Nb5Pt3Si8 (Pm)

This crystal was derived from Ti5Pt3Si8 (Pm; itself made from TiSi by substitution) by replacing Ti by Nb.

We optimised the atoms and lattice with plane-wave r2SCAN in VASP, keeping the symmetry. For comparison we relaxed it with PBEsol (VASP) and the machine-learned potential PET-OMAD-S.

Computing times, on virtual CPUs of a shared Intel Xeon server
Method | k-points | One run
r2SCAN (VASP) | 5×8×3 | 3.5 min on 6 CPUs
PBEsol (VASP) | 5×8×3 | 3.1 min on 6 CPUs
LAK (VASP) | 5×8×3 | 7.6 min on 2 CPUs
PET-OMAD-S | n/a | under 1 s on 1 CPU
One run is the wall time to compute the 16-atom cell from scratch, at fixed geometry with those k-points, plus any analysis of its bands, orbitals and charges, which differs between methods.

The density of states is a broadened average over interpolated bands, and can be 20% or more from the value at the Fermi level itself.

The crystal is monoclinic (Pm). Its primitive cell in POSCAR format:
Nb5Pt3Si8
1.0
6.566 0 0.2462
0 3.56 0
0.4086 0 10.3917
Si Nb Pt
8 5 3
Direct
0.7061 0 0.461
0.336 0.5 0.1209
0.8714 0.5 0.1937
0.1878 0 0.2874
0.4573 0 0.9459
0.4967 0.5 0.5902
0.9203 0.5 0.6498
0.985 0 0.7915
0.4863 0.5 0.3478
0.0718 0 0.0357
0.2608 0.5 0.8139
0.7629 0.5 0.923
0.2185 0 0.5723
0.6483 0 0.1351
0.9727 0.5 0.4164
0.6181 0 0.7154

At 0 K, PET-OMAD-S finds no imaginary vibration in a supercell of 64 atoms.

Method | Formation energy (eV/atom) | Volume per atom (Å³) | Bulk modulus (GPa) | Density of states within 0.4 eV of E_F (states/eV per atom)
r2SCAN | −0.480 | 15.16 | n/a | 0.41
PBEsol | −0.550 | 14.95 | n/a | 0.45
PET-OMAD-S | −0.557 | 14.97 | 176 | n/a

It has no band gap in r2SCAN, and the states at the Fermi level are mainly Nb d.